Relaxed structures: RhPt2

In RhPt2, every Rh atom was replaced by Co, Ru or Ir. Each began in the structure of RhPt2, and the atoms and the lattice relaxed within its symmetry.

RhPt2 (Immm), relaxed in r2SCAN (our DFT code):
{"group": "Immm", "cell": {"a": 2.759, "b": 3.887, "c": 8.261}, "sites": [["Pt", "4i", 0, 0, 0.3347], ["Rh", "2a", 0, 0, 0]]}

RhPt2 (Immm), relaxed in PBEsol (our DFT code):
{"group": "Immm", "cell": {"a": 2.742, "b": 3.867, "c": 8.215}, "sites": [["Pt", "4i", 0, 0, 0.3347], ["Rh", "2a", 0, 0, 0]]}

RhPt2 (Immm), relaxed in optB86b-vdW (VASP):
{"group": "Immm", "cell": {"a": 2.764, "b": 3.894, "c": 8.278}, "sites": [["Pt", "4i", 0, 0, 0.3348], ["Rh", "2a", 0, 0, 0]]}

RhPt2 (Immm), relaxed in r2SCAN+rVV10 (our DFT code):
{"group": "Immm", "cell": {"a": 2.749, "b": 3.874, "c": 8.231}, "sites": [["Pt", "4i", 0, 0, 0.3347], ["Rh", "2a", 0, 0, 0]]}

RhPt2 (Immm), relaxed in r2SCAN-L (VASP):
{"group": "Immm", "cell": {"a": 2.784, "b": 3.917, "c": 8.332}, "sites": [["Pt", "4i", 0, 0, 0.3348], ["Rh", "2a", 0, 0, 0]]}

RhPt2 (Immm), relaxed in HSE06 (our DFT code):
{"group": "Immm", "cell": {"a": 2.797, "b": 3.841, "c": 8.153}, "sites": [["Pt", "4i", 0, 0, 0.3342], ["Rh", "2a", 0, 0, 0]]}

CoPt2 (Immm), spin-polarized, relaxed in r2SCAN (our DFT code):
{"group": "Immm", "cell": {"a": 2.708, "b": 3.774, "c": 8.27}, "sites": [["Co", "2a", 0, 0, 0], ["Pt", "4i", 0, 0, 0.339]]}

CoPt2 (Immm), spin-polarized, relaxed in PBEsol (our DFT code):
{"group": "Immm", "cell": {"a": 2.691, "b": 3.748, "c": 8.175}, "sites": [["Co", "2a", 0, 0, 0], ["Pt", "4i", 0, 0, 0.3389]]}

CoPt2 (Immm), spin-polarized, relaxed in optB86b-vdW (VASP):
{"group": "Immm", "cell": {"a": 2.712, "b": 3.769, "c": 8.246}, "sites": [["Co", "2a", 0, 0, 0], ["Pt", "4i", 0, 0, 0.3392]]}

CoPt2 (Immm), spin-polarized, relaxed in r2SCAN+rVV10 (our DFT code):
{"group": "Immm", "cell": {"a": 2.699, "b": 3.76, "c": 8.234}, "sites": [["Co", "2a", 0, 0, 0], ["Pt", "4i", 0, 0, 0.3389]]}

CoPt2 (Immm), spin-polarized, relaxed in r2SCAN-L (VASP):
{"group": "Immm", "cell": {"a": 2.728, "b": 3.79, "c": 8.317}, "sites": [["Co", "2a", 0, 0, 0], ["Pt", "4i", 0, 0, 0.3394]]}

CoPt2 (Immm), spin-polarized, relaxed in HSE06 (our DFT code) (doubtful: the run may have ended in a false, metastable or unconverged electronic or spin state):
{"group": "Immm", "cell": {"a": 2.742, "b": 3.727, "c": 8.542}, "sites": [["Co", "2a", 0, 0, 0], ["Pt", "4i", 0, 0, 0.3409]]}

RuPt2 (Immm), relaxed in r2SCAN (our DFT code):
{"group": "Immm", "cell": {"a": 2.753, "b": 3.881, "c": 8.231}, "sites": [["Pt", "4i", 0, 0, 0.3362], ["Ru", "2a", 0, 0, 0]]}

RuPt2 (Immm), relaxed in PBEsol (our DFT code):
{"group": "Immm", "cell": {"a": 2.736, "b": 3.863, "c": 8.189}, "sites": [["Pt", "4i", 0, 0, 0.336], ["Ru", "2a", 0, 0, 0]]}

RuPt2 (Immm), relaxed in optB86b-vdW (VASP):
{"group": "Immm", "cell": {"a": 2.756, "b": 3.887, "c": 8.248}, "sites": [["Pt", "4i", 0, 0, 0.3362], ["Ru", "2a", 0, 0, 0]]}

RuPt2 (Immm), relaxed in r2SCAN+rVV10 (our DFT code):
{"group": "Immm", "cell": {"a": 2.743, "b": 3.869, "c": 8.203}, "sites": [["Pt", "4i", 0, 0, 0.3361], ["Ru", "2a", 0, 0, 0]]}

RuPt2 (Immm), relaxed in r2SCAN-L (VASP):
{"group": "Immm", "cell": {"a": 2.777, "b": 3.909, "c": 8.298}, "sites": [["Pt", "4i", 0, 0, 0.3362], ["Ru", "2a", 0, 0, 0]]}

RuPt2 (Immm), relaxed in HSE06 (our DFT code):
{"group": "Immm", "cell": {"a": 2.75, "b": 3.857, "c": 8.178}, "sites": [["Pt", "4i", 0, 0, 0.3361], ["Ru", "2a", 0, 0, 0]]}

IrPt2 (Immm), relaxed in r2SCAN (our DFT code):
{"group": "Immm", "cell": {"a": 2.787, "b": 3.884, "c": 8.269}, "sites": [["Ir", "2a", 0, 0, 0], ["Pt", "4i", 0, 0, 0.3351]]}

IrPt2 (Immm), relaxed in PBEsol (our DFT code):
{"group": "Immm", "cell": {"a": 2.766, "b": 3.873, "c": 8.236}, "sites": [["Ir", "2a", 0, 0, 0], ["Pt", "4i", 0, 0, 0.335]]}

IrPt2 (Immm), relaxed in optB86b-vdW (VASP):
{"group": "Immm", "cell": {"a": 2.789, "b": 3.9, "c": 8.301}, "sites": [["Ir", "2a", 0, 0, 0], ["Pt", "4i", 0, 0, 0.3349]]}

IrPt2 (Immm), relaxed in r2SCAN+rVV10 (our DFT code):
{"group": "Immm", "cell": {"a": 2.776, "b": 3.872, "c": 8.242}, "sites": [["Ir", "2a", 0, 0, 0], ["Pt", "4i", 0, 0, 0.335]]}

IrPt2 (Immm), relaxed in r2SCAN-L (VASP):
{"group": "Immm", "cell": {"a": 2.809, "b": 3.916, "c": 8.344}, "sites": [["Ir", "2a", 0, 0, 0], ["Pt", "4i", 0, 0, 0.335]]}

IrPt2 (Immm), relaxed in HSE06 (our DFT code):
{"group": "Immm", "cell": {"a": 2.833, "b": 3.823, "c": 8.17}, "sites": [["Ir", "2a", 0, 0, 0], ["Pt", "4i", 0, 0, 0.3342]]}

CoPt2 (Immm), held on the lattice of RhPt2, spin-polarized, relaxed in r2SCAN (our DFT code):
{"group": "Immm", "cell": {"a": 2.759, "b": 3.887, "c": 8.261}, "sites": [["Co", "2a", 0, 0, 0], ["Pt", "4i", 0, 0, 0.3382]]}

CoPt2 (Immm), held on the lattice of RhPt2, spin-polarized, relaxed in PBEsol (our DFT code):
{"group": "Immm", "cell": {"a": 2.742, "b": 3.867, "c": 8.215}, "sites": [["Co", "2a", 0, 0, 0], ["Pt", "4i", 0, 0, 0.3377]]}

CoPt2 (Immm), held on the lattice of RhPt2, spin-polarized, relaxed in optB86b-vdW (VASP):
{"group": "Immm", "cell": {"a": 2.764, "b": 3.893, "c": 8.279}, "sites": [["Co", "2a", 0, 0, 0], ["Pt", "4i", 0, 0, 0.3379]]}

CoPt2 (Immm), held on the lattice of RhPt2, spin-polarized, relaxed in r2SCAN+rVV10 (our DFT code):
{"group": "Immm", "cell": {"a": 2.749, "b": 3.874, "c": 8.231}, "sites": [["Co", "2a", 0, 0, 0], ["Pt", "4i", 0, 0, 0.3381]]}

CoPt2 (Immm), held on the lattice of RhPt2, spin-polarized, relaxed in r2SCAN-L (VASP):
{"group": "Immm", "cell": {"a": 2.784, "b": 3.917, "c": 8.332}, "sites": [["Co", "2a", 0, 0, 0], ["Pt", "4i", 0, 0, 0.3379]]}

CoPt2 (Immm), held on the lattice of RhPt2, spin-polarized, relaxed in HSE06 (our DFT code):
{"group": "Immm", "cell": {"a": 2.797, "b": 3.84, "c": 8.152}, "sites": [["Co", "2a", 0, 0, 0], ["Pt", "4i", 0, 0, 0.3379]]}
